Relaxed structures: CdZnO2

In CdZnO2, every Cd atom was replaced by Mg, Ge or Hg. Each began in the structure of CdZnO2, and the atoms and the lattice relaxed within its symmetry.

CdZnO2 (Cmmm), relaxed in r2SCAN (VASP):
{"group": "Cmmm", "cell": {"a": 7.909, "b": 8.749, "c": 3.396}, "sites": [["Cd", "4i", 0, 0.3144, 0], ["O", "4g", 0.196, 0.5, 0], ["O", "4j", 0, 0.1621, 0.5], ["Zn", "4h", 0.178, 0, 0.5]]}

CdZnO2 (Cmmm), relaxed in LDA+U (Quantum ESPRESSO):
{"group": "Cmmm", "cell": {"a": 7.803, "b": 8.632, "c": 3.341}, "sites": [["Cd", "4i", 0, 0.3144, 0], ["O", "4g", 0.1933, 0.5, 0], ["O", "4j", 0, 0.1626, 0.5], ["Zn", "4h", 0.1784, 0, 0.5]]}

GeZnO2 (Cmmm), unstable to distortion according to a learned potential, relaxed in PBE (VASP):
{"group": "Cmmm", "cell": {"a": 8.539, "b": 8.739, "c": 3.317}, "sites": [["Ge", "4g", 0.181, 0.5, 0], ["O", "4h", 0.1718, 0, 0.5], ["O", "4i", 0, 0.2845, 0], ["Zn", "4j", 0, 0.1712, 0.5]]}

GeZnO2 (Cmmm), unstable to distortion according to a learned potential, relaxed in LDA+U (Quantum ESPRESSO):
{"group": "Cmmm", "cell": {"a": 8.313, "b": 8.495, "c": 3.245}, "sites": [["Ge", "4g", 0.1794, 0.5, 0], ["O", "4h", 0.1714, 0, 0.5], ["O", "4i", 0, 0.2855, 0], ["Zn", "4j", 0, 0.1701, 0.5]]}

HgZnO2 (Cmmm), relaxed in r2SCAN (VASP):
{"group": "Cmmm", "cell": {"a": 7.883, "b": 9.216, "c": 3.359}, "sites": [["Hg", "4i", 0, 0.3125, 0], ["O", "4g", 0.1933, 0.5, 0], ["O", "4j", 0, 0.1518, 0.5], ["Zn", "4h", 0.18, 0, 0.5]]}

HgZnO2 (Cmmm), held on the lattice of CdZnO2, relaxed in r2SCAN (VASP):
{"group": "Cmmm", "cell": {"a": 7.909, "b": 8.749, "c": 3.396}, "sites": [["Hg", "4i", 0, 0.3121, 0], ["O", "4g", 0.2004, 0.5, 0], ["O", "4j", 0, 0.1544, 0.5], ["Zn", "4h", 0.1813, 0, 0.5]]}

HgZnO2 (Cmmm), held on the lattice of CdZnO2, relaxed in PBE (VASP):
{"group": "Cmmm", "cell": {"a": 8.067, "b": 8.848, "c": 3.427}, "sites": [["Hg", "4i", 0, 0.3123, 0], ["O", "4g", 0.1988, 0.5, 0], ["O", "4j", 0, 0.1539, 0.5], ["Zn", "4h", 0.1815, 0, 0.5]]}
